Computed properties of TaIrRhIn (I-4m2)

This crystal was modelled from ZrIrRhIn (I-4m2) by replacing Zr by Ta.

Method
Structure relaxed by r2SCAN in our DFT code. Relaxed separately: the hybrid HSE06 (our DFT code).

Computing times, on virtual CPUs of a shared AMD EPYC server
Method | k-points | One run
r2SCAN (our DFT code) | 11×11×11 | 59 s on 1 CPU
r2SCAN-L (VASP) | 11×11×11 | not given
rSCAN (GPAW) | 11×11×11 | not given
HSE06 (our DFT code) | 9×9×9 | 40 s on 4 CPUs
HSE12s (our DFT code) | 9×9×9 | 45 s on 4 CPUs
PBEsol+DMFT (w2dynamics) | 14×14×14 | not given
One run is the wall time to compute the 4-atom cell from scratch, at fixed geometry with those k-points, plus any analysis of its bands, orbitals and charges, which differs between methods. DMFT's k-points and times are for primitive cells, which can have fewer atoms, and one run covers its bands and all the iterations of its loop.

The plasma energy is the unscreened one, from the bands' slopes on the Fermi surface, which was sampled on a fine grid of its own, and not on the k-mesh. It is not the plasmon's energy, which is shifted by transitions between bands. Among metals that have been measured, Drude fits to optical data mostly come within 10% of such values for simple and noble metals. They are up to about 40% lower for transition metals and their compounds, and lower still for strongly correlated ones. The mean over directions is a root mean square, and can be far from the value in any one direction: here the values in the basal plane and along c differ by a factor of up to 2.4. Spin-orbit coupling can matter with Ir and Ta: in tests on metals with 5d elements, it lowered the plasma energy by 5% typically and 17% at most. The resistivity is only the part that phonons cause in a perfect, ordered crystal, by the Boltzmann equation with harmonic phonons and no thermal expansion. In tests, half of 74 compounds measured 1.1 to 2 times r2SCAN's value, or 1.2 to 2.1 times PBEsol's, in part from their defects. A quarter measured more, carbides often several times as much, and a few about a third less than was computed. Spin-orbit coupling is left out, and can matter with Ir or Ta: in tests with Ta, W, Re, Ir and Pt, leaving it out put the resistivity 4 to 36% low. The mean over directions is the inverse of the mean conductivity, and is near a polycrystal's value. HSE06 tends to make a metal's bands too wide and its moments too large, so a GGA is often nearer to measurement.

Structure
The crystal is tetragonal (I-4m2). Its primitive cell in extended XYZ format, in Å:
4
Lattice="-2.0768 2.0768 3.7286 2.0768 -2.0768 3.7286 2.0768 2.0768 -3.7286" pbc="T T T"
Ta 0 0 0
Rh 2.077 0 1.864
In 0 0 3.729
Ir 0 2.077 1.864

Properties
Property | Method and value
Formation energy (eV/atom) | r2SCAN gives −0.513, HSE06 gives −0.649
Volume per atom (Å³) | r2SCAN gives 16.08, HSE06 gives 15.96
Resistivity from phonons at 300 K (mean over directions), in μΩ cm | r2SCAN gives 38.6
Drude plasma energy (mean over directions), in eV | r2SCAN gives 2.21

It has no band gap in r2SCAN, and the states at the Fermi level are mainly Ta d, Rh d and Ir d. It has none in HSE06 or HSE12s either. Dynamical mean-field theory (PBEsol+DMFT in w2dynamics; U = 4.5 eV and J = 0.67 eV on Rh d) describes the paramagnet at 600 K. Such results depend on U and J. The paramagnet is a Fermi liquid. It has a mass enhancement of 1.0 and no large unscreened d moment.

Stability
At 0 K, r2SCAN finds no imaginary vibration in a supercell of 256 atoms.